Relaxed structures: BaCdPF

Films of BaCdPF with (100) faces were cut to different thicknesses. Each has the bulk's composition, and bare surfaces. Indices refer to the conventional cell of the ordered crystal (P4/nmm). The in-plane lattice was held at the bulk's, and all atoms relaxed.

BaCdPF (P4/nmm), relaxed in r2SCAN+D3(BJ):
{"group": "P4/nmm", "origin": 2, "cell": {"a": 4.325, "c": 9.451}, "sites": [["Ba", "2c", 0.25, 0.25, 0.8412], ["Cd", "2b", 0.25, 0.75, 0.5], ["F", "2a", 0.25, 0.75, 0], ["P", "2c", 0.25, 0.25, 0.3298]]}

The (100) surface of BaCdPF (P4/nmm), 6.6 Å film, relaxed in r2SCAN:
12
Lattice="4.347 0 0 0 9.5271 0 0 0 17.3699" pbc="T T F"
P 0 3.389 6.401
Cd 2.174 4.581 6.522
F 2.174 9.326 6.599
Ba 0 8.035 6.686
F 0 0.099 8.685
Ba 2.174 1.568 8.685
Cd 0 4.746 8.685
P 2.174 6.485 8.685
Ba 0 8.035 10.684
Cd 2.174 4.581 10.847
F 2.174 9.326 10.77
P 0 3.389 10.969

The (100) surface of BaCdPF (P4/nmm), 6.6 Å film, relaxed in PBE:
12
Lattice="4.3699 0 0 0 9.5886 0 0 0 17.3699" pbc="T T F"
P 0 3.417 6.379
Cd 2.185 4.626 6.484
F 2.185 9.366 6.562
Ba 0 8.072 6.692
F 0 0.119 8.685
Ba 2.185 1.588 8.685
Cd 0 4.767 8.685
P 2.185 6.534 8.685
Ba 0 8.072 10.678
F 2.185 9.366 10.808
Cd 2.185 4.626 10.886
P 0 3.417 10.991

The (100) surface of BaCdPF (P4/nmm), 6.6 Å film, relaxed in r2SCAN+D3(BJ):
12
Lattice="4.3257 0 0 0 9.4509 0 0 0 17.3699" pbc="T T F"
P 0 3.347 6.402
Cd 2.163 4.548 6.523
F 2.163 9.264 6.587
Ba 0 7.97 6.676
F 0 0.09 8.685
Ba 2.163 1.559 8.685
Cd 0 4.705 8.685
P 2.163 6.438 8.685
Ba 0 7.97 10.694
Cd 2.163 4.548 10.847
F 2.163 9.264 10.783
P 0 3.347 10.968

The (100) surface of BaCdPF (P4/nmm), 8.7 Å film, relaxed in r2SCAN:
16
Lattice="4.347 0 0 0 9.5271 0 0 0 19.5549" pbc="T T F"
P 0 3.283 6.525
Cd 2.174 4.525 6.554
F 2.174 9.205 6.555
Ba 0 7.928 6.752
Ba 2.174 1.47 8.549
P 2.174 6.393 8.644
Cd 0 4.724 8.735
F 0 9.506 8.716
F 2.174 0.022 10.839
Cd 2.174 4.803 10.819
P 0 3.134 10.91
Ba 0 8.057 11.006
Ba 2.174 1.599 12.803
F 0 0.322 13
Cd 0 5.002 13.001
P 2.174 6.244 13.03

The (100) surface of BaCdPF (P4/nmm), 8.7 Å film, relaxed in PBE:
16
Lattice="4.3699 0 0 0 9.5886 0 0 0 19.5549" pbc="T T F"
P 0 3.301 6.507
Cd 2.185 4.563 6.514
F 2.185 9.243 6.519
Ba 0 7.962 6.761
Ba 2.185 1.486 8.527
P 2.185 6.436 8.638
Cd 0 4.748 8.727
F 0 9.576 8.707
F 2.185 0.012 10.848
Cd 2.185 4.841 10.828
P 0 3.152 10.917
Ba 0 8.103 11.028
Ba 2.185 1.626 12.794
F 0 0.346 13.036
Cd 0 5.025 13.041
P 2.185 6.288 13.048

The (100) surface of BaCdPF (P4/nmm), 8.7 Å film, relaxed in r2SCAN+D3(BJ):
16
Lattice="4.3257 0 0 0 9.4509 0 0 0 19.5549" pbc="T T F"
P 0 3.256 6.526
F 2.163 9.147 6.542
Cd 2.163 4.503 6.562
Ba 0 7.869 6.738
Ba 2.163 1.465 8.559
Cd 0 4.691 8.739
P 2.163 6.359 8.655
F 0 9.426 8.714
F 2.163 0.025 10.841
Cd 2.163 4.76 10.816
P 0 3.092 10.9
Ba 0 7.986 10.996
Ba 2.163 1.582 12.816
F 0 0.304 13.013
Cd 0 4.948 12.993
P 2.163 6.195 13.029

The (100) surface of BaCdPF (P4/nmm), 10.9 Å film, relaxed in r2SCAN:
20
Lattice="4.347 0 0 0 9.5271 0 0 0 21.7399" pbc="T T F"
P 0 3.381 6.463
Cd 2.174 4.591 6.547
F 2.174 9.242 6.572
Ba 0 7.972 6.738
Ba 2.174 1.542 8.6
F 0 0.064 8.671
Cd 0 4.759 8.721
P 2.174 6.444 8.707
F 2.174 0.111 10.87
P 0 3.169 10.87
Cd 2.174 4.779 10.87
Ba 0 8.092 10.87
Cd 0 4.759 13.019
P 2.174 6.444 13.033
F 0 0.064 13.069
Ba 2.174 1.542 13.14
Ba 0 7.972 15.002
Cd 2.174 4.591 15.193
F 2.174 9.242 15.168
P 0 3.381 15.277

The (100) surface of BaCdPF (P4/nmm), 10.9 Å film, relaxed in PBE:
20
Lattice="4.3699 0 0 0 9.5886 0 0 0 21.7399" pbc="T T F"
P 0 3.406 6.433
Cd 2.185 4.632 6.498
F 2.185 9.279 6.523
Ba 0 8.011 6.736
Ba 2.185 1.562 8.588
F 0 0.076 8.655
Cd 0 4.786 8.704
P 2.185 6.494 8.7
F 2.185 0.116 10.87
P 0 3.184 10.87
Cd 2.185 4.812 10.87
Ba 0 8.131 10.87
Cd 0 4.786 13.036
P 2.185 6.494 13.04
F 0 0.076 13.084
Ba 2.185 1.562 13.152
Ba 0 8.011 15.004
Cd 2.185 4.632 15.242
F 2.185 9.279 15.217
P 0 3.406 15.307

The (100) surface of BaCdPF (P4/nmm), 10.9 Å film, relaxed in r2SCAN+D3(BJ):
20
Lattice="4.3257 0 0 0 9.4509 0 0 0 21.7399" pbc="T T F"
P 0 3.346 6.473
Cd 2.163 4.563 6.563
F 2.163 9.178 6.563
Ba 0 7.905 6.731
Ba 2.163 1.532 8.606
F 0 0.057 8.67
Cd 0 4.72 8.732
P 2.163 6.402 8.717
F 2.163 0.113 10.87
P 0 3.126 10.87
Cd 2.163 4.736 10.87
Ba 0 8.023 10.87
Cd 0 4.72 13.008
P 2.163 6.402 13.022
F 0 0.057 13.069
Ba 2.163 1.532 13.134
Ba 0 7.905 15.009
Cd 2.163 4.563 15.177
F 2.163 9.178 15.177
P 0 3.346 15.267

The (100) surface of BaCdPF (P4/nmm), 13.1 Å film, relaxed in r2SCAN:
24
Lattice="4.347 0 0 0 9.5271 0 0 0 23.9248" pbc="T T F"
P 0 3.291 6.512
Cd 2.174 4.52 6.562
F 2.174 9.192 6.568
Ba 0 7.918 6.744
Ba 2.174 1.47 8.584
Cd 0 4.707 8.739
P 2.174 6.383 8.676
F 0 9.522 8.688
F 2.174 0.021 10.834
P 0 3.142 10.921
Cd 2.174 4.754 10.861
Ba 0 8.023 10.915
Ba 2.174 1.504 13.01
P 2.174 6.385 13.004
Cd 0 4.773 13.064
F 0 9.506 13.091
F 2.174 0.005 15.236
P 0 3.144 15.249
Cd 2.174 4.82 15.186
Ba 0 8.057 15.341
Ba 2.174 1.609 17.181
F 0 0.335 17.357
Cd 0 5.007 17.363
P 2.174 6.236 17.413

The (100) surface of BaCdPF (P4/nmm), 13.1 Å film, relaxed in PBE:
24
Lattice="4.3699 0 0 0 9.5886 0 0 0 23.9248" pbc="T T F"
P 0 3.311 6.48
Cd 2.185 4.559 6.512
F 2.185 9.224 6.516
Ba 0 7.948 6.738
Ba 2.185 1.481 8.554
F 0 0.002 8.664
Cd 0 4.728 8.72
P 2.185 6.427 8.663
F 2.185 0.024 10.827
P 0 3.154 10.919
Cd 2.185 4.783 10.856
Ba 0 8.064 10.916
Ba 2.185 1.525 13.009
P 2.185 6.434 13.006
Cd 0 4.805 13.069
F 0 9.565 13.098
Cd 2.185 4.86 15.205
P 0 3.161 15.262
F 2.185 9.586 15.261
Ba 0 8.108 15.371
Ba 2.185 1.641 17.187
F 0 0.365 17.409
Cd 0 5.03 17.413
P 2.185 6.278 17.445

The (100) surface of BaCdPF (P4/nmm), 13.1 Å film, relaxed in r2SCAN+D3(BJ):
24
Lattice="4.3257 0 0 0 9.4509 0 0 0 23.9248" pbc="T T F"
P 0 3.264 6.523
Cd 2.163 4.5 6.581
F 2.163 9.135 6.565
Ba 0 7.858 6.741
Ba 2.163 1.468 8.598
P 2.163 6.348 8.694
F 0 9.446 8.693
Cd 0 4.674 8.753
F 2.163 0.026 10.837
P 0 3.105 10.922
Cd 2.163 4.716 10.868
Ba 0 7.956 10.914
Ba 2.163 1.495 13.011
P 2.163 6.346 13.003
Cd 0 4.735 13.056
F 0 9.425 13.088
F 2.163 0.005 15.232
P 0 3.103 15.231
Cd 2.163 4.777 15.172
Ba 0 7.983 15.327
Ba 2.163 1.593 17.184
Cd 0 4.951 17.344
F 0 0.316 17.36
P 2.163 6.187 17.402
